Relaxed structures: LaLuAl2O6

In LaLuAl2O6, every Lu atom was replaced by Sc, Ti, Fe or Bi. Each began in the structure of LaLuAl2O6, and the atoms and the lattice relaxed within its symmetry.

LaFeAl2O6 (R32), held on the lattice of LaLuAl2O6, spin-polarized, relaxed in PBE (VASP):
{"group": "R32", "cell": {"a": 5.35, "c": 12.974}, "sites": [["Al", "6c", 0, 0, 0.2534], ["Fe", "3b", 0, 0, 0.5], ["La", "3a", 0, 0, 0], ["O", "9d", 0, 0.4377, 0], ["O", "9e", 0, 0.6189, 0.5]]}
